Relaxed structures: Cs3ReO4

Films of Cs3ReO4 with (100) faces were cut to different thicknesses. Each has the bulk's composition, and bare surfaces. Indices refer to the conventional cell of the ordered crystal (I-42m). The in-plane lattice was held at the bulk's, and all atoms relaxed.

Cs3ReO4 (I-42m), relaxed in r2SCAN (VASP):
{"group": "I-42m", "cell": {"a": 6.791, "c": 8.352}, "sites": [["Cs", "2a", 0, 0, 0], ["Cs", "4d", 0, 0.5, 0.25], ["O", "8i", 0.1857, 0.1857, 0.4499], ["Re", "2b", 0, 0, 0.5]]}

Cs3ReO4 (I-42m), relaxed in PBEsol (Quantum ESPRESSO):
{"group": "I-42m", "cell": {"a": 6.683, "c": 8.314}, "sites": [["Cs", "2a", 0, 0, 0], ["Cs", "4d", 0, 0.5, 0.25], ["O", "8i", 0.1874, 0.1874, 0.4485], ["Re", "2b", 0, 0, 0.5]]}

The (100) surface of Cs3ReO4 (I-42m), 6.7 Å film, relaxed in r2SCAN (VASP):
16
Lattice="6.7903 0 0 0 8.3528 0 0 0 18.8778" pbc="T T F"
O 4.199 1.131 6.909
O 2.592 7.222 6.909
Cs 3.395 4.176 7.382
Cs 6.781 1.865 7.879
Cs 0.009 6.488 7.879
Re 3.395 0 8.056
O 4.736 0.108 9.351
O 2.054 8.245 9.351
O 1.341 4.069 9.526
O 5.449 4.284 9.526
Re 0 4.176 10.822
Cs 3.386 2.311 10.999
Cs 3.405 6.041 10.999
Cs 0 0 11.495
O 0.804 3.046 11.968
O 5.987 5.307 11.968

The (100) surface of Cs3ReO4 (I-42m), 6.7 Å film, relaxed in PBEsol (Quantum ESPRESSO):
16
Lattice="6.683 0 0 0 8.3137 0 0 0 18.8778" pbc="T T F"
O 4.137 1.13 6.943
O 2.546 7.184 6.943
Cs 3.341 4.157 7.404
Cs 6.657 1.835 7.919
Cs 0.026 6.478 7.919
Re 3.341 0 8.083
O 4.674 0.113 9.369
O 2.009 8.2 9.369
O 1.333 4.043 9.509
O 5.35 4.27 9.509
Re 0 4.157 10.795
Cs 3.316 2.322 10.959
Cs 3.367 5.992 10.959
Cs 0 0 11.474
O 0.796 3.027 11.934
O 5.887 5.287 11.934

The (100) surface of Cs3ReO4 (I-42m), 10.1 Å film, relaxed in r2SCAN (VASP):
24
Lattice="6.7903 0 0 0 8.3528 0 0 0 22.2342" pbc="T T F"
O 4.206 1.154 6.67
O 2.585 7.198 6.67
Cs 3.395 4.176 7.622
Re 3.395 0 7.791
Cs 6.734 1.909 7.804
Cs 0.057 6.443 7.804
O 4.738 0.085 9.074
O 2.052 8.268 9.074
O 5.521 3.839 9.832
O 1.27 4.513 9.832
Cs 0 0 11.117
Cs 3.395 2.052 11.117
Re 0 4.176 11.117
Cs 3.395 6.301 11.117
O 1.27 3.839 12.402
O 5.521 4.513 12.402
O 2.052 0.085 13.16
O 4.738 8.268 13.16
Re 3.395 0 14.444
Cs 0.057 1.909 14.43
Cs 6.734 6.443 14.43
Cs 3.395 4.176 14.612
O 2.585 1.154 15.564
O 4.206 7.198 15.564

The (100) surface of Cs3ReO4 (I-42m), 10.1 Å film, relaxed in PBEsol (Quantum ESPRESSO):
24
Lattice="6.683 0 0 0 8.3137 0 0 0 22.2342" pbc="T T F"
O 4.149 1.149 6.709
O 2.534 7.165 6.709
Cs 3.341 4.157 7.694
Re 3.341 0 7.822
Cs 6.607 1.878 7.85
Cs 0.076 6.436 7.85
O 4.674 0.089 9.1
O 2.009 8.225 9.1
O 5.425 3.783 9.845
O 1.258 4.53 9.845
Cs 0 0 11.117
Cs 3.341 2.025 11.117
Re 0 4.157 11.117
Cs 3.341 6.289 11.117
O 1.258 3.783 12.389
O 5.425 4.53 12.389
O 2.009 0.089 13.134
O 4.674 8.225 13.134
Re 3.341 0 14.412
Cs 0.076 1.878 14.385
Cs 6.607 6.436 14.385
Cs 3.341 4.157 14.54
O 2.534 1.149 15.525
O 4.149 7.165 15.525

The (100) surface of Cs3ReO4 (I-42m), 13.4 Å film, relaxed in r2SCAN (VASP):
32
Lattice="6.7903 0 0 0 8.3528 0 0 0 25.5905" pbc="T T F"
O 4.212 1.136 6.683
O 2.578 7.217 6.683
Cs 3.395 4.176 7.37
Re 3.395 0 7.817
Cs 6.756 1.886 7.798
Cs 0.034 6.467 7.798
O 4.742 0.089 9.107
O 2.049 8.264 9.107
O 1.336 4.171 9.596
O 5.454 4.182 9.596
Cs 3.397 2.144 10.895
Re 0 4.176 10.867
Cs 3.393 6.209 10.895
Cs 0 0 11.377
O 0.949 3.209 12.084
O 5.841 5.144 12.084
O 4.344 0.968 13.507
O 2.446 7.385 13.507
Cs 3.395 4.176 14.214
Re 3.395 0 14.723
Cs 0.002 2.033 14.695
Cs 6.788 6.32 14.695
O 4.732 0.006 15.995
O 2.059 8.347 15.995
O 1.346 4.088 16.483
O 5.444 4.265 16.483
Cs 3.361 2.291 17.793
Re 0 4.176 17.774
Cs 3.429 6.062 17.793
Cs 0 0 18.221
O 0.817 3.041 18.907
O 5.973 5.312 18.907

The (100) surface of Cs3ReO4 (I-42m), 13.4 Å film, relaxed in PBEsol (Quantum ESPRESSO):
32
Lattice="6.683 0 0 0 8.3137 0 0 0 25.5905" pbc="T T F"
O 4.152 1.134 6.788
O 2.531 7.18 6.788
Cs 3.341 4.157 7.459
Re 3.341 0 7.914
Cs 6.634 1.857 7.9
Cs 0.049 6.457 7.9
O 4.679 0.094 9.196
O 2.004 8.22 9.196
O 1.331 4.141 9.635
O 5.352 4.173 9.635
Cs 3.334 2.149 10.926
Re 0 4.157 10.898
Cs 3.349 6.164 10.926
Cs 0 0 11.415
O 0.929 3.177 12.105
O 5.753 5.137 12.105
O 4.271 0.98 13.485
O 2.412 7.334 13.485
Cs 3.341 4.157 14.176
Re 3.341 0 14.693
Cs 6.676 2.008 14.664
Cs 0.007 6.306 14.664
O 4.672 0.016 15.955
O 2.011 8.298 15.955
O 1.337 4.063 16.395
O 5.346 4.251 16.395
Cs 3.292 2.3 17.691
Re 0 4.157 17.677
Cs 3.39 6.014 17.691
Cs 0 0 18.131
O 0.81 3.023 18.803
O 5.873 5.291 18.803

The (100) surface of Cs3ReO4 (I-42m), 16.8 Å film, relaxed in r2SCAN (VASP):
40
Lattice="6.7903 0 0 0 8.3528 0 0 0 28.9469" pbc="T T F"
O 4.211 1.143 6.66
O 2.579 7.21 6.66
Cs 3.395 4.176 7.48
Re 3.395 0 7.788
Cs 6.749 1.896 7.783
Cs 0.041 6.457 7.783
O 4.741 0.081 9.074
O 2.049 8.272 9.074
O 5.496 3.915 9.686
O 1.294 4.438 9.686
Cs 3.402 2.088 11.003
Re 0 4.176 10.968
Cs 3.389 6.264 11.003
Cs 0 0 11.221
O 1.224 3.68 12.236
O 5.567 4.672 12.236
O 4.646 0.474 13.227
O 2.144 7.878 13.227
Re 3.395 0 14.473
Cs 0 2.125 14.473
Cs 3.395 4.176 14.473
Cs 0 6.228 14.473
O 2.144 0.474 15.72
O 4.646 7.878 15.72
O 5.567 3.68 16.711
O 1.224 4.672 16.711
Cs 0 0 17.726
Cs 3.389 2.088 17.943
Cs 3.402 6.264 17.943
Re 0 4.176 17.979
O 1.294 3.915 19.26
O 5.496 4.438 19.26
O 2.049 0.081 19.873
O 4.741 8.272 19.873
Re 3.395 0 21.159
Cs 0.041 1.896 21.164
Cs 6.749 6.457 21.164
Cs 3.395 4.176 21.467
O 2.579 1.143 22.287
O 4.211 7.21 22.287

The (100) surface of Cs3ReO4 (I-42m), 16.8 Å film, relaxed in PBEsol (Quantum ESPRESSO):
40
Lattice="6.683 0 0 0 8.3137 0 0 0 28.9469" pbc="T T F"
O 4.155 1.137 6.773
O 2.528 7.176 6.773
Cs 3.341 4.157 7.594
Re 3.341 0 7.894
Cs 6.625 1.864 7.901
Cs 0.058 6.449 7.901
O 4.678 0.084 9.172
O 2.005 8.23 9.172
O 5.395 3.881 9.751
O 1.288 4.432 9.751
Re 0 4.157 11.021
Cs 3.346 2.077 11.061
Cs 3.337 6.236 11.061
Cs 0 0 11.282
O 1.212 3.643 12.282
O 5.471 4.67 12.282
O 4.583 0.483 13.236
O 2.1 7.831 13.236
Re 3.341 0 14.473
Cs 0 2.116 14.473
Cs 3.341 4.157 14.473
Cs 0 6.198 14.473
O 2.1 0.483 15.711
O 4.583 7.831 15.711
O 5.471 3.643 16.665
O 1.212 4.67 16.665
Cs 0 0 17.665
Cs 3.337 2.077 17.886
Re 0 4.157 17.926
Cs 3.346 6.236 17.886
O 1.288 3.881 19.196
O 5.395 4.432 19.196
O 2.005 0.084 19.775
O 4.678 8.23 19.775
Cs 0.058 1.864 21.046
Cs 6.625 6.449 21.046
Re 3.341 0 21.053
Cs 3.341 4.157 21.353
O 2.528 1.137 22.173
O 4.155 7.176 22.173
